Computed properties of Mg2C2O3Se3 (C2)

Mg2C2O3Se3 was modelled from Zn2C2O3S3 (C2; itself made from CdCO3 by substitution) by replacing Zn by Mg, then replacing S by Se.

Method
Structure relaxed by PBE in the program VASP. Also run on that structure: the hybrid PBE0@PBE (GPAW). Relaxed separately: the machine-learned potential SevenNet-l3i5.

Computing times, on virtual CPUs of a shared server
Method | k-points | One run
PBE (VASP) | 4×4×4 | not given
r2SCAN (VASP) | 4×4×4 | not given
PBE0@PBE (GPAW) | 2×2×2 | 84 s on 2 CPUs
SevenNet-l3i5 | n/a | under 1 s on 1 CPU
One run is the wall time to compute the 10-atom cell from scratch, at fixed geometry with those k-points, plus any analysis of its bands, orbitals and charges, which differs between methods.

The PBE0@PBE k-mesh misses a band edge, which was reached by a step of 0.09 eV along the PBE bands. The formation energy's elemental references include diamond-cubic C.

Structure
data_Mg2C2O3Se3
_symmetry_space_group_name_H-M 'C2'
_symmetry_Int_Tables_number 5
_cell_length_a 8.386
_cell_length_b 8.096
_cell_length_c 6.06
_cell_angle_alpha 90
_cell_angle_beta 91.35
_cell_angle_gamma 90
loop_
_atom_site_label
_atom_site_fract_x
_atom_site_fract_y
_atom_site_fract_z
C1 0 0.1784 0.5
C2 0 0.7888 0
O1 0.3874 0.3588 0.0942
O2 0 0.337 0.5
Se1 0.1797 0.0735 0.3764
Se2 0 0.537 0
Mg1 0.205 0.3971 0.2874

Properties
Band gap (eV): PBE gives 2.13, PBE0@PBE gives 4.13
Formation energy (eV/atom): PBE gives −0.957, SevenNet-l3i5 gives −0.945
Volume per atom (Å³): PBE gives 20.57, SevenNet-l3i5 gives 20.36
Mean static permittivity: PBE gives 7.9
Bulk modulus (GPa): PBE gives 30, SevenNet-l3i5 gives 26

In PBE the gap is indirect; the valence edge is mainly Se p; the conduction edge is mainly C p and O p. Local-orbital PBE in the program CP2K has no result, as it failed a test of convergence.

Stability
At 0 K, PBE finds no imaginary vibration at the zone centre, though local-orbital RPBE in the program SIESTA finds a vibration that is very soft or unstable.